Orthorhombic C5H7I2N5 from first principles

C5H7I2N5 was modelled from C5H7Cl2N5 (Pnma) by replacing Cl by I.

The geometry is from HSE06+D3 (VASP, 520 eV cutoff) under symmetry constraints. Values from r2SCAN+D3(BJ) (our DFT code) follow a separate relaxation.

Computing times, on virtual CPUs of a shared AMD EPYC server
Method | k-points | One run
HSE06+D3 (VASP) | 2×3×2 | not given
r2SCAN+D3(BJ) (our DFT code) | 2×3×2 | 78 s on 4 CPUs
TASK (VASP) | 2×3×2 | not given
r2SCAN+D3(BJ)+SOC (our DFT code) | 2×3×2 | 60 s on 12 CPUs
sX-LDA (VASP) | 2×3×2 | not given
One run is the wall time to compute the 76-atom cell from scratch, at fixed geometry with those k-points, plus any analysis of its bands, orbitals and charges, which differs between methods. Semilocal runs correct the energies, forces and stresses of HSE06+D3 (VASP) and sX-LDA (VASP) for a coarse k-mesh, and a single run's time leaves them out.

Spin-orbit coupling is left out of the properties listed below, though the crystal holds I. The formation energy's elemental references include diamond-cubic C and the I2 molecule. HSE06+D3 (VASP): In tests on layered crystals, this functional mostly had a layer's own lattice within 1%, but put the layers 2 to 3% too far apart. The HSE06+D3 k-mesh is coarse, which can put its gap about 0.05 eV off.

Orthorhombic, Pnma (No. 62), with a = 13.832 Å, b = 7.136 Å, c = 10.505 Å
H 4c (0.0389, 3/4, 0.1350), 4c (0.2035, 3/4, 0.1327), 4c (0.2237, 1/4, 0.1001), 4c (0.0224, 1/4, 0.4099), 4c (0.3760, 1/4, 0.2398), 4c (0.1427, 1/4, 0.7255), 4c (0.1322, 1/4, 0.8917)
C 4c (0.0741, 3/4, 0.2274), 4c (0.0790, 3/4, 0.4369), 4c (0.1790, 3/4, 0.4408), 4c (0.2307, 3/4, 0.3254), 4c (0.3737, 1/4, 0.1368)
N 4c (0.1717, 3/4, 0.2225), 4c (0.0236, 3/4, 0.3322), 4c (0.2945, 1/4, 0.0665), 4c (0.4513, 1/4, 0.0610), 4c (0.1751, 1/4, 0.8122)
I 4c (0.2077, 1/4, 0.4406), 4c (0.0499, 1/4, 0.1061)

Method | Band gap (eV) | Formation energy (eV/atom) | Volume per atom (Å³) | Harmonic-mean electron mass (m_e)
HSE06+D3 | 2.85 | n/a | 13.64 | n/a
r2SCAN+D3(BJ) | 2.11 | −0.209 | 13.34 | 2.839

In HSE06+D3 the gap is nearly direct; the conduction edge is mainly C p and N p. TASK in the program VASP disagrees on the harmonic-mean electron mass, giving 3.859 m_e.

At 0 K, rVV10 in our DFT code finds a vibration that is very soft or unstable.